Relaxed structures from a DFT study of La on Ga's site in ZnInGaO4 (R3m); ordered model, neutral

They can include metastable forms, forms that only their symmetry keeps from distorting, and reference structures, such as a clean host or a free molecule. Many lattices were held, and may come from another functional.

A supercell with the defect (8 Ga, 9 In, 1 La, 36 O and 9 Zn atoms), relaxed in r2SCAN:
63
Lattice="-4.9757 -8.6182 0 -9.9514 0 0 3.3171 -3.8303 -8.603" pbc="T T T"
Zn -6.641 -3.834 -8.588
O -3.311 -7.657 -8.486
O -4.998 -10.54 -8.067
O -1.635 -10.527 -8.062
O -6.652 -7.676 -8.067
O 0.023 -7.672 -8.059
O -4.959 -4.77 -8.062
O -1.656 -4.762 -8.059
O -8.29 -10.531 -8.041
O 1.644 -4.796 -8.03
La -3.318 -7.665 -6.182
Ga -11.569 -10.6 -6.055
Ga -5.017 -10.595 -6.069
Ga -8.288 -10.532 -6.08
O -3.316 -9.89 -6.106
O -9.955 -9.577 -6.09
O -6.631 -9.576 -6.118
Ga -9.878 -7.664 -6.073
Ga -6.706 -7.669 -6.069
O -8.291 -6.694 -6.066
O -1.396 -6.553 -6.112
O -5.242 -6.549 -6.107
Ga -8.292 -4.789 -6.065
Ga -5.011 -4.723 -6.055
Ga -1.623 -4.725 -6.073
O -6.645 -3.839 -6.115
O -3.318 -3.835 -6.09
O 0.01 -3.837 -6.066
O -9.962 -7.676 -4.109
O -6.627 -7.696 -4.113
O -8.278 -4.781 -4.123
O -4.974 -4.775 -4.097
O -1.675 -4.792 -4.109
O -6.621 -1.923 -4.096
O -3.303 -1.908 -4.146
O -0.026 -1.894 -4.113
O -3.312 -7.66 -3.896
In -9.941 -9.572 -3.062
In -8.296 -6.715 -3.086
In -9.962 -3.829 -3.085
In -3.308 -3.825 -3.062
In -13.271 -9.589 -2.978
In -6.637 -9.579 -3.029
In -11.592 -6.694 -2.951
In -4.987 -6.701 -2.979
In -6.627 -3.827 -2.98
O -11.573 -8.638 -1.956
O -8.291 -8.616 -1.991
O -6.655 -5.784 -2.022
O -9.926 -5.732 -1.991
O -3.315 -5.704 -1.956
O -8.335 -2.874 -2.022
O -1.655 -2.874 -1.991
O -4.925 -2.845 -2.024
O -5.006 -8.637 -1.939
Zn -6.636 -5.831 -0.075
Zn -8.367 -2.831 -0.074
Zn -4.89 -2.823 -0.084
Zn -11.602 -8.612 -0.006
Zn -8.288 -8.617 -0.035
Zn -13.26 -5.741 -0.007
Zn -9.952 -5.745 -0.023
Zn -1.656 -2.868 -0.035

A supercell with the defect (24 Ga, 25 In, 1 La, 100 O and 25 Zn atoms), relaxed in r2SCAN:
175
Lattice="-8.2929 -4.7879 8.603 0 9.5758 8.603 -8.2929 4.7879 -8.603" pbc="T T T"
Ga -9.943 3.835 -6.076
Ga -6.643 3.835 -6.076
O -8.293 4.788 -6.12
Ga -8.293 6.693 -6.076
O -9.936 3.839 -4.127
O -6.649 3.839 -4.127
O -8.293 6.685 -4.127
In -9.955 1.913 -3.078
In -6.63 1.913 -3.078
In -11.613 4.785 -3.078
In -4.972 4.785 -3.078
In -9.951 7.665 -3.078
In -6.635 7.665 -3.078
In -13.268 1.916 -3.042
In -3.318 1.916 -3.042
In -8.293 4.788 -2.984
In -8.293 10.532 -3.042
O -8.293 2.825 -2.032
O -11.607 2.874 -2.002
O -4.979 2.874 -2.002
O -9.993 5.769 -2.032
O -6.593 5.769 -2.032
O -8.293 8.615 -2.002
Zn -8.293 2.776 -0.079
Zn -10.035 5.794 -0.079
Zn -6.55 5.794 -0.079
Zn -11.62 2.867 -0.035
Zn -4.966 2.867 -0.035
Zn -8.293 8.629 -0.035
O -8.293 4.788 0.139
O -9.985 1.898 0.537
O -6.601 1.898 0.537
O -11.642 4.767 0.537
O -4.944 4.767 0.537
O -9.95 7.698 0.537
O -6.636 7.698 0.537
O -13.277 1.911 0.552
O -3.309 1.911 0.552
O -8.293 10.542 0.552
La -8.293 4.788 2.448
Ga -11.633 -0.976 2.524
Ga -8.293 -0.962 2.534
Ga -4.953 -0.976 2.524
O -9.979 -0.059 2.523
O -6.607 -0.059 2.523
O -13.275 -0.003 2.512
O -3.311 -0.003 2.512
Ga -10.001 1.821 2.534
Ga -6.585 1.821 2.534
Ga -13.272 1.913 2.518
Ga -3.314 1.913 2.518
O -8.293 2.543 2.483
O -14.933 2.869 2.512
O -11.608 2.874 2.507
O -4.978 2.874 2.507
O -1.653 2.869 2.512
Ga -14.954 4.777 2.524
Ga -11.716 4.792 2.534
Ga -4.87 4.792 2.534
Ga -1.631 4.777 2.524
O -13.333 5.751 2.523
O -3.253 5.751 2.523
O -10.237 5.911 2.484
O -6.349 5.911 2.484
Ga -13.273 7.663 2.534
Ga -3.313 7.663 2.534
Ga -10.008 7.751 2.534
Ga -6.578 7.75 2.534
O -8.293 8.615 2.507
O -11.647 8.671 2.523
O -4.939 8.671 2.523
Ga -8.293 10.537 2.518
Ga -11.614 10.562 2.524
Ga -4.971 10.562 2.524
O -9.951 11.498 2.512
O -6.635 11.498 2.512
O -11.616 -0.968 4.479
O -8.293 -0.955 4.483
O -4.97 -0.968 4.479
O -13.258 1.921 4.461
O -9.961 1.917 4.504
O -6.625 1.917 4.504
O -3.327 1.921 4.461
O -14.939 4.788 4.479
O -11.613 4.778 4.504
O -4.973 4.778 4.504
O -1.647 4.788 4.479
O -13.267 7.659 4.483
O -9.945 7.668 4.504
O -6.641 7.668 4.504
O -3.319 7.659 4.483
O -11.616 10.543 4.479
O -8.293 10.522 4.461
O -4.97 10.543 4.479
O -8.293 4.788 4.739
In -8.293 -2.873 5.557
In -9.958 -0.004 5.552
In -6.628 -0.004 5.552
In -11.617 2.869 5.564
In -4.969 2.869 5.564
In -13.275 5.742 5.552
In -3.31 5.742 5.552
In -14.927 8.618 5.557
In -11.61 8.626 5.552
In -8.293 8.626 5.564
In -4.976 8.626 5.552
In -1.658 8.618 5.557
In -8.293 2.848 5.663
In -9.973 5.758 5.662
In -6.613 5.758 5.663
O -9.95 -1.918 6.615
O -6.635 -1.918 6.615
O -11.615 0.947 6.614
O -8.293 0.929 6.636
O -4.971 0.947 6.613
O -13.28 3.832 6.614
O -3.305 3.832 6.614
O -14.929 6.705 6.615
O -11.635 6.717 6.636
O -4.951 6.717 6.636
O -1.657 6.705 6.615
O -13.271 9.576 6.615
O -9.959 9.585 6.614
O -6.627 9.585 6.614
O -3.314 9.576 6.615
O -9.993 3.806 6.677
O -6.592 3.806 6.677
O -8.293 6.751 6.677
Zn -9.947 -1.919 8.586
Zn -6.639 -1.919 8.586
Zn -11.593 0.955 8.578
Zn -8.293 0.951 8.605
Zn -4.993 0.955 8.578
Zn -13.263 3.846 8.578
Zn -9.964 3.823 8.635
Zn -6.622 3.823 8.635
Zn -3.323 3.846 8.578
Zn -14.929 6.709 8.586
Zn -11.616 6.706 8.606
Zn -8.293 6.717 8.635
Zn -4.97 6.706 8.606
Zn -1.657 6.709 8.586
Zn -13.274 9.574 8.586
Zn -9.962 9.562 8.578
Zn -6.623 9.562 8.578
Zn -3.311 9.574 8.586
O -8.293 -2.872 9.154
O -9.945 -0.011 9.154
O -6.641 -0.011 9.154
O -11.629 2.861 9.174
O -8.293 2.866 9.167
O -4.956 2.861 9.174
O -9.957 5.749 9.167
O -6.629 5.749 9.167
O -13.275 5.757 9.154
O -3.311 5.757 9.154
O -14.927 8.618 9.154
O -11.623 8.618 9.154
O -8.293 8.641 9.174
O -4.963 8.618 9.154
O -1.659 8.618 9.154
O -8.293 0.961 11.11
Ga -8.293 2.873 11.137
O -9.949 3.832 11.11
O -6.636 3.832 11.11
Ga -9.951 5.745 11.137
Ga -6.635 5.745 11.137
O -11.607 6.701 11.11
O -8.293 6.7 11.11
O -4.979 6.701 11.11
O -8.293 2.874 13.084
O -9.951 5.745 13.084
O -6.635 5.745 13.084
O -8.293 4.788 15.221
Zn -8.293 4.788 17.196

A supercell with the defect (8 Ga, 9 In, 1 La, 36 O and 9 Zn atoms), relaxed in HSE06:
63
Lattice="-4.9688 -8.6062 0 -9.9376 0 0 3.3125 -3.825 -8.6122" pbc="T T T"
Zn 3.304 -3.828 -8.608
O -3.309 -7.647 -8.467
O -4.99 -10.526 -8.073
O -1.637 -10.515 -8.067
O -6.643 -7.663 -8.073
O 0.018 -7.657 -8.063
O -4.957 -4.764 -8.067
O -1.654 -4.76 -8.063
O -8.279 -10.516 -8.041
O 1.642 -4.788 -8.032
La -3.314 -7.654 -6.173
Ga -11.559 -10.585 -6.063
Ga -5.009 -10.581 -6.075
Ga -8.278 -10.517 -6.084
O -3.314 -9.871 -6.11
O -9.945 -9.561 -6.094
O -6.62 -9.56 -6.117
Ga -6.697 -7.654 -6.075
Ga -9.868 -7.649 -6.078
O -8.282 -6.688 -6.071
O -5.233 -6.543 -6.111
O -1.399 -6.545 -6.108
Ga -8.283 -4.783 -6.072
Ga -5.007 -4.719 -6.063
Ga -1.62 -4.721 -6.078
O -6.635 -3.832 -6.108
O -3.314 -3.833 -6.094
O 0.005 -3.83 -6.071
O -3.301 -1.906 -4.152
O -9.947 -7.665 -4.11
O -6.62 -7.681 -4.116
O -8.273 -4.777 -4.13
O -4.965 -4.772 -4.102
O -1.673 -4.783 -4.11
O -6.614 -1.915 -4.102
O -0.025 -1.893 -4.116
O -3.309 -7.649 -3.893
In -9.929 -9.558 -3.072
In -8.285 -6.706 -3.092
In -9.949 -3.823 -3.092
In -3.305 -3.821 -3.072
In -13.253 -9.576 -2.985
In -6.629 -9.565 -3.045
In -11.576 -6.684 -2.959
In -4.981 -6.691 -2.985
In -6.619 -3.822 -3.009
O -11.557 -8.625 -1.967
O -8.279 -8.606 -2.006
O -5.002 -8.626 -1.955
O -6.646 -5.768 -2.039
O -9.915 -5.725 -2.004
O -3.31 -5.696 -1.968
O -8.318 -2.872 -2.039
O -1.655 -2.867 -2.006
O -4.926 -2.844 -2.044
Zn -6.629 -5.818 -0.086
Zn -8.353 -2.83 -0.085
Zn -4.891 -2.822 -0.098
Zn -11.586 -8.601 -0.01
Zn -8.279 -8.606 -0.042
Zn -9.938 -5.737 -0.028
Zn -3.306 -5.731 -0.01
Zn -1.656 -2.865 -0.042

A supercell with the defect (8 Ga, 9 In, 1 La, 36 O and 9 Zn atoms), relaxed in PBEsol:
63
Lattice="-4.9748 -8.6167 0 -9.9497 0 0 3.3166 -3.8296 -8.5971" pbc="T T T"
Zn 3.308 -3.833 -8.587
O -3.312 -7.656 -8.482
O -4.996 -10.538 -8.066
O -1.637 -10.526 -8.059
O -6.651 -7.673 -8.066
O 0.021 -7.669 -8.057
O -4.96 -4.769 -8.059
O -1.658 -4.762 -8.057
O -8.29 -10.529 -8.04
O 1.643 -4.795 -8.029
La -3.32 -7.666 -6.186
Ga -11.57 -10.598 -6.051
Ga -5.016 -10.593 -6.067
Ga -8.288 -10.53 -6.077
O -3.316 -9.882 -6.102
O -9.955 -9.575 -6.089
O -6.63 -9.573 -6.118
Ga -9.88 -7.661 -6.07
Ga -6.705 -7.665 -6.067
O -8.292 -6.694 -6.064
O -5.236 -6.551 -6.104
O -1.407 -6.557 -6.109
Ga -8.293 -4.788 -6.062
Ga -5.012 -4.723 -6.052
Ga -1.625 -4.727 -6.07
O -6.646 -3.839 -6.113
O -3.319 -3.835 -6.089
O 0.007 -3.836 -6.064
O -9.963 -7.673 -4.106
O -6.628 -7.693 -4.11
O -8.278 -4.78 -4.119
O -4.976 -4.774 -4.093
O -1.676 -4.792 -4.106
O -6.622 -1.923 -4.093
O -3.304 -1.908 -4.143
O -0.026 -1.894 -4.11
O -3.313 -7.658 -3.904
In -9.941 -9.57 -3.061
In -8.296 -6.713 -3.083
In -9.962 -3.828 -3.082
In -3.309 -3.824 -3.061
In -13.27 -9.585 -2.981
In -6.637 -9.577 -3.029
In -11.592 -6.693 -2.952
In -4.986 -6.7 -2.982
In -6.627 -3.826 -2.977
O -11.574 -8.636 -1.957
O -8.291 -8.615 -1.991
O -6.655 -5.782 -2.021
O -9.926 -5.731 -1.99
O -3.316 -5.705 -1.958
O -8.334 -2.873 -2.02
O -1.656 -2.873 -1.991
O -4.927 -2.844 -2.022
O -5.005 -8.634 -1.942
Zn -6.634 -5.827 -0.074
Zn -8.364 -2.83 -0.073
Zn -4.894 -2.824 -0.083
Zn -11.602 -8.61 -0.009
Zn -8.288 -8.615 -0.037
Zn -9.951 -5.744 -0.024
Zn -3.309 -5.74 -0.009
Zn -1.657 -2.867 -0.037
